Relaxed structures: Mg2ScPd

Films of Mg2ScPd with (110) faces were cut to different thicknesses. Each has the bulk's composition, and bare surfaces. The in-plane lattice was held at the bulk's, and all atoms relaxed.

Mg2ScPd (F-43m), relaxed in PBEsol (VASP):
{"group": "F-43m", "cell": {"a": 6.656}, "sites": [["Mg", "4b", 0, 0, 0.5], ["Mg", "4c", 0.25, 0.25, 0.25], ["Pd", "4d", 0.25, 0.25, 0.75], ["Sc", "4a", 0, 0, 0]]}

The (110) surface of Mg2ScPd (F-43m), 4.7 Å film, relaxed in r2SCAN (VASP):
8
Lattice="6.6985 0 0 0 4.7366 0 0 0 15.3533" pbc="T T F"
Mg 5.263 0 6.054
Sc 3.186 2.368 6.509
Mg 0.123 2.368 6.745
Pd 1.475 0 6.866
Pd 4.825 2.368 8.487
Mg 3.473 0 8.609
Sc 6.535 0 8.845
Mg 1.914 2.368 9.299

The (110) surface of Mg2ScPd (F-43m), 4.7 Å film, relaxed in PBEsol (VASP):
8
Lattice="6.656 0 0 0 4.7065 0 0 0 15.3533" pbc="T T F"
Mg 5.173 0 6.008
Sc 3.171 2.353 6.585
Mg 0.124 2.353 6.688
Pd 1.515 0 6.835
Pd 4.843 2.353 8.519
Mg 3.452 0 8.665
Sc 6.499 0 8.769
Mg 1.845 2.353 9.345

The (110) surface of Mg2ScPd (F-43m), 7.1 Å film, relaxed in r2SCAN (VASP):
12
Lattice="6.6985 0 0 0 4.7366 0 0 0 17.7066" pbc="T T F"
Mg 5.263 0 5.861
Mg 0.084 2.368 6.458
Sc 3.375 2.368 6.6
Pd 1.549 0 6.881
Mg 3.37 0 8.853
Sc 6.449 0 8.853
Mg 1.579 2.368 8.853
Pd 4.902 2.368 8.853
Pd 1.549 0 10.825
Sc 3.375 2.368 11.106
Mg 0.084 2.368 11.248
Mg 5.263 0 11.846

The (110) surface of Mg2ScPd (F-43m), 7.1 Å film, relaxed in PBEsol (VASP):
12
Lattice="6.656 0 0 0 4.7065 0 0 0 17.7066" pbc="T T F"
Mg 5.189 0 5.879
Mg 0.084 2.353 6.455
Sc 3.347 2.353 6.625
Pd 1.563 0 6.889
Mg 3.372 0 8.853
Sc 6.419 0 8.853
Mg 1.557 2.353 8.853
Pd 4.893 2.353 8.853
Pd 1.563 0 10.818
Sc 3.347 2.353 11.081
Mg 0.084 2.353 11.252
Mg 5.189 0 11.827

The (110) surface of Mg2ScPd (F-43m), 9.4 Å film, relaxed in r2SCAN (VASP):
16
Lattice="6.6985 0 0 0 4.7366 0 0 0 20.06" pbc="T T F"
Mg 5.428 0 5.455
Mg 0.351 2.368 6.223
Pd 1.634 0 6.846
Sc 3.699 2.368 6.806
Sc 6.267 0 8.473
Mg 3.217 0 8.905
Mg 1.535 2.368 8.859
Pd 4.662 2.368 9.222
Pd 1.313 0 10.838
Mg 4.885 0 11.201
Mg 6.566 2.368 11.155
Sc 2.918 2.368 11.587
Pd 4.983 2.368 13.214
Sc 0.35 0 13.254
Mg 3.701 0 13.837
Mg 2.079 2.368 14.605

The (110) surface of Mg2ScPd (F-43m), 9.4 Å film, relaxed in PBEsol (VASP):
16
Lattice="6.656 0 0 0 4.7065 0 0 0 20.06" pbc="T T F"
Mg 5.315 0 5.492
Mg 0.34 2.353 6.237
Sc 3.654 2.353 6.828
Pd 1.649 0 6.852
Sc 6.25 0 8.478
Mg 3.221 0 8.9
Mg 1.531 2.353 8.874
Pd 4.664 2.353 9.212
Pd 1.336 0 10.848
Mg 4.859 0 11.186
Mg 6.549 2.353 11.16
Sc 2.922 2.353 11.582
Sc 0.326 0 13.232
Pd 4.977 2.353 13.208
Mg 3.668 0 13.823
Mg 1.987 2.353 14.568
